Relaxed structures: IrCoGa2

One point defect at a time was put into IrCoGa2: Ir-on-Co antisite; Ir-on-Ga antisite; H interstitial. The perfect cell has 32 atoms. Its lattice was held, and the atoms relaxed.

IrCoGa2 (Fm-3m), spin-polarized, relaxed in r2SCAN:
{"group": "Fm-3m", "cell": {"a": 5.927}, "sites": [["Co", "4a", 0, 0, 0], ["Ga", "8c", 0.25, 0.25, 0.25], ["Ir", "4b", 0, 0, 0.5]]}

A neutral Ir-on-Co antisite in IrCoGa2 (Fm-3m), 32-atom cell, spin-polarized, relaxed in r2SCAN:
{"group": "Fm-3m", "cell": {"a": 11.853}, "sites": [["Co", "4b", 0, 0, 0.5], ["Co", "24d", 0, 0.25, 0.25], ["Ga", "32f", 0.1248, 0.1248, 0.3752], ["Ga", "32f", 0.1272, 0.1272, 0.1272], ["Ir", "4a", 0, 0, 0], ["Ir", "8c", 0.25, 0.25, 0.25], ["Ir", "24e", 0, 0, 0.2499]]}

A neutral Ir-on-Co antisite in IrCoGa2 (Fm-3m), 32-atom cell, spin-polarized, relaxed in PBEsol:
{"group": "Fm-3m", "cell": {"a": 11.78}, "sites": [["Co", "4b", 0, 0, 0.5], ["Co", "24d", 0, 0.25, 0.25], ["Ga", "32f", 0.1247, 0.1247, 0.3753], ["Ga", "32f", 0.1273, 0.1273, 0.1273], ["Ir", "4a", 0, 0, 0], ["Ir", "8c", 0.25, 0.25, 0.25], ["Ir", "24e", 0, 0, 0.2504]]}

A neutral Ir-on-Ga antisite in IrCoGa2 (Fm-3m), 32-atom cell, spin-polarized, relaxed in r2SCAN:
{"group": "F-43m", "cell": {"a": 11.853}, "sites": [["Co", "16e", 0.1248, 0.1248, 0.1248], ["Co", "16e", 0.1257, 0.1257, 0.6257], ["Ga", "4b", 0, 0, 0.5], ["Ga", "4c", 0.25, 0.25, 0.25], ["Ga", "4d", 0.25, 0.25, 0.75], ["Ga", "24f", 0, 0, 0.2489], ["Ga", "24g", 0.0004, 0.25, 0.75], ["Ir", "4a", 0, 0, 0], ["Ir", "16e", 0.1249, 0.1249, 0.3751], ["Ir", "16e", 0.1273, 0.1273, 0.8727]]}

A neutral Ir-on-Ga antisite in IrCoGa2 (Fm-3m), 32-atom cell, spin-polarized, relaxed in PBEsol:
{"group": "F-43m", "cell": {"a": 11.78}, "sites": [["Co", "16e", 0.1253, 0.1253, 0.6253], ["Co", "16e", 0.1278, 0.1278, 0.1278], ["Ga", "4b", 0, 0, 0.5], ["Ga", "4c", 0.25, 0.25, 0.25], ["Ga", "4d", 0.25, 0.25, 0.75], ["Ga", "24f", 0, 0, 0.2457], ["Ga", "24g", 0.0009, 0.25, 0.25], ["Ir", "4a", 0, 0, 0], ["Ir", "16e", 0.1237, 0.1237, 0.3763], ["Ir", "16e", 0.1275, 0.1275, 0.8725]]}

A neutral H interstitial in IrCoGa2 (Fm-3m), 32-atom cell, spin-polarized, relaxed in r2SCAN:
{"group": "I4mm", "cell": {"a": 8.382, "c": 11.853}, "sites": [["Co", "2a", 0, 0, 0.5022], ["Co", "2a", 0, 0, 0.9866], ["Co", "4b", 0, 0.5, 0.0013], ["Co", "8c", 0.2477, 0.2477, 0.2519], ["Ga", "8d", 0, 0.2501, 0.8749], ["Ga", "8d", 0, 0.2506, 0.6265], ["Ga", "8d", 0, 0.2524, 0.3799], ["Ga", "8d", 0, 0.2565, 0.1278], ["H", "2a", 0, 0, 0.1218], ["Ir", "2a", 0, 0, 0.2614], ["Ir", "2a", 0, 0, 0.7473], ["Ir", "4b", 0, 0.5, 0.254], ["Ir", "8c", 0.2473, 0.2473, 0.0033]]}

A neutral H interstitial in IrCoGa2 (Fm-3m), 32-atom cell, spin-polarized, relaxed in PBEsol:
{"group": "I4mm", "cell": {"a": 8.33, "c": 11.78}, "sites": [["Co", "2a", 0, 0, 0.5041], ["Co", "2a", 0, 0, 0.9857], ["Co", "4b", 0, 0.5, 0.0018], ["Co", "8c", 0.248, 0.248, 0.252], ["Ga", "8d", 0, 0.2502, 0.8748], ["Ga", "8d", 0, 0.2505, 0.6266], ["Ga", "8d", 0, 0.2524, 0.3799], ["Ga", "8d", 0, 0.2547, 0.1283], ["H", "2a", 0, 0, 0.1189], ["Ir", "2a", 0, 0, 0.2625], ["Ir", "2a", 0, 0, 0.7476], ["Ir", "4b", 0, 0.5, 0.2535], ["Ir", "8c", 0.2477, 0.2477, 0.003]]}
